Relaxed structures: Ca3NSb

Hydrostatic pressure was applied to Ca3NSb. The atoms and the lattice relaxed at each pressure.

Ca3NSb (Pm-3m), relaxed in PBEsol (Quantum ESPRESSO):
{"group": "Pm-3m", "cell": {"a": 4.801}, "sites": [["Ca", "3c", 0, 0.5, 0.5], ["N", "1b", 0.5, 0.5, 0.5], ["Sb", "1a", 0, 0, 0]]}

Ca3NSb (Pm-3m), relaxed in AM05 (VASP):
{"group": "Pm-3m", "cell": {"a": 4.817}, "sites": [["Ca", "3c", 0, 0.5, 0.5], ["N", "1b", 0.5, 0.5, 0.5], ["Sb", "1a", 0, 0, 0]]}

Ca3NSb (Pm-3m), at 1.5 GPa, relaxed in PBEsol (Quantum ESPRESSO):
{"group": "Pm-3m", "cell": {"a": 4.765}, "sites": [["Ca", "3c", 0, 0.5, 0.5], ["N", "1b", 0.5, 0.5, 0.5], ["Sb", "1a", 0, 0, 0]]}

Ca3NSb (Pm-3m), at 1.5 GPa, relaxed in AM05 (VASP):
{"group": "Pm-3m", "cell": {"a": 4.779}, "sites": [["Ca", "3c", 0, 0.5, 0.5], ["N", "1b", 0.5, 0.5, 0.5], ["Sb", "1a", 0, 0, 0]]}

Ca3NSb (Pm-3m), at 3 GPa, relaxed in PBEsol (Quantum ESPRESSO):
{"group": "Pm-3m", "cell": {"a": 4.732}, "sites": [["Ca", "3c", 0, 0.5, 0.5], ["N", "1b", 0.5, 0.5, 0.5], ["Sb", "1a", 0, 0, 0]]}

Ca3NSb (Pm-3m), at 3 GPa, relaxed in AM05 (VASP):
{"group": "Pm-3m", "cell": {"a": 4.745}, "sites": [["Ca", "3c", 0, 0.5, 0.5], ["N", "1b", 0.5, 0.5, 0.5], ["Sb", "1a", 0, 0, 0]]}

Ca3NSb (Pm-3m), at 4.5 GPa, relaxed in PBEsol (Quantum ESPRESSO):
{"group": "Pm-3m", "cell": {"a": 4.701}, "sites": [["Ca", "3c", 0, 0.5, 0.5], ["N", "1b", 0.5, 0.5, 0.5], ["Sb", "1a", 0, 0, 0]]}

Ca3NSb (Pm-3m), at 4.5 GPa, relaxed in AM05 (VASP):
{"group": "Pm-3m", "cell": {"a": 4.714}, "sites": [["Ca", "3c", 0, 0.5, 0.5], ["N", "1b", 0.5, 0.5, 0.5], ["Sb", "1a", 0, 0, 0]]}
